Relaxed structures: SiGe

In SiGe, one Si atom in 16 was replaced by B, C or Al. All runs used one cell of 32 atoms, in which the atoms and the lattice relaxed.

SiGe (F-43m), relaxed in SCAN (GPAW):
{"group": "F-43m", "cell": {"a": 5.544}, "sites": [["Ge", "4c", 0.25, 0.25, 0.25], ["Si", "4b", 0, 0, 0.5]]}

B substituting for Si in SiGe (F-43m), 1 in 16, relaxed in r2SCAN (VASP):
{"group": "I-43m", "cell": {"a": 10.993}, "sites": [["B", "2a", 0, 0, 0], ["Ge", "8c", 0.112, 0.112, 0.888], ["Ge", "24g", 0.1254, 0.3733, 0.6267], ["Si", "6b", 0, 0, 0.5], ["Si", "24g", 0.0013, 0.2462, 0.7538]]}

B substituting for Si in SiGe (F-43m), 1 in 16, relaxed in SCAN (GPAW):
{"group": "I-43m", "cell": {"a": 10.992}, "sites": [["B", "2a", 0, 0, 0], ["Ge", "8c", 0.112, 0.112, 0.888], ["Ge", "24g", 0.1253, 0.3733, 0.6267], ["Si", "6b", 0, 0, 0.5], ["Si", "24g", 0.0013, 0.2462, 0.7538]]}

C substituting for Si in SiGe (F-43m), 1 in 16, relaxed in r2SCAN (VASP):
{"group": "I-43m", "cell": {"a": 10.97}, "sites": [["C", "2a", 0, 0, 0], ["Ge", "8c", 0.1098, 0.1098, 0.8902], ["Ge", "24g", 0.1247, 0.3723, 0.6277], ["Si", "6b", 0, 0, 0.5], ["Si", "24g", 0.0011, 0.2452, 0.2452]]}

C substituting for Si in SiGe (F-43m), 1 in 16, relaxed in PBE (VASP):
{"group": "I-43m", "cell": {"a": 11.071}, "sites": [["C", "2a", 0, 0, 0], ["Ge", "8c", 0.1095, 0.1095, 0.8905], ["Ge", "24g", 0.1246, 0.3722, 0.6278], ["Si", "6b", 0, 0, 0.5], ["Si", "24g", 0.0012, 0.245, 0.245]]}

C substituting for Si in SiGe (F-43m), 1 in 16, relaxed in PBEsol (GPAW):
{"group": "I-43m", "cell": {"a": 10.99}, "sites": [["C", "2a", 0, 0, 0], ["Ge", "8c", 0.109, 0.109, 0.891], ["Ge", "24g", 0.1246, 0.3721, 0.6279], ["Si", "6b", 0, 0, 0.5], ["Si", "24g", 0.0009, 0.2447, 0.2447]]}

C substituting for Si in SiGe (F-43m), 1 in 16, relaxed in SCAN (GPAW):
{"group": "I-43m", "cell": {"a": 10.969}, "sites": [["C", "2a", 0, 0, 0], ["Ge", "8c", 0.1098, 0.1098, 0.8902], ["Ge", "24g", 0.1246, 0.3723, 0.6277], ["Si", "6b", 0, 0, 0.5], ["Si", "24g", 0.0011, 0.2451, 0.2451]]}

Al substituting for Si in SiGe (F-43m), 1 in 16, relaxed in r2SCAN (VASP):
{"group": "I-43m", "cell": {"a": 11.11}, "sites": [["Al", "2a", 0, 0, 0], ["Ge", "8c", 0.1272, 0.1272, 0.8728], ["Ge", "24g", 0.1241, 0.1241, 0.3745], ["Si", "6b", 0, 0, 0.5], ["Si", "24g", 0.0015, 0.2507, 0.7493]]}

Al substituting for Si in SiGe (F-43m), 1 in 16, relaxed in PBE (VASP):
{"group": "I-43m", "cell": {"a": 11.218}, "sites": [["Al", "2a", 0, 0, 0], ["Ge", "8c", 0.1271, 0.1271, 0.8729], ["Ge", "24g", 0.1241, 0.1241, 0.3744], ["Si", "6b", 0, 0, 0.5], ["Si", "24g", 0.0016, 0.2507, 0.7493]]}

Al substituting for Si in SiGe (F-43m), 1 in 16, relaxed in SCAN (GPAW):
{"group": "I-43m", "cell": {"a": 11.111}, "sites": [["Al", "2a", 0, 0, 0], ["Ge", "8c", 0.1272, 0.1272, 0.8728], ["Ge", "24g", 0.1241, 0.1241, 0.3744], ["Si", "6b", 0, 0, 0.5], ["Si", "24g", 0.0015, 0.2508, 0.7492]]}
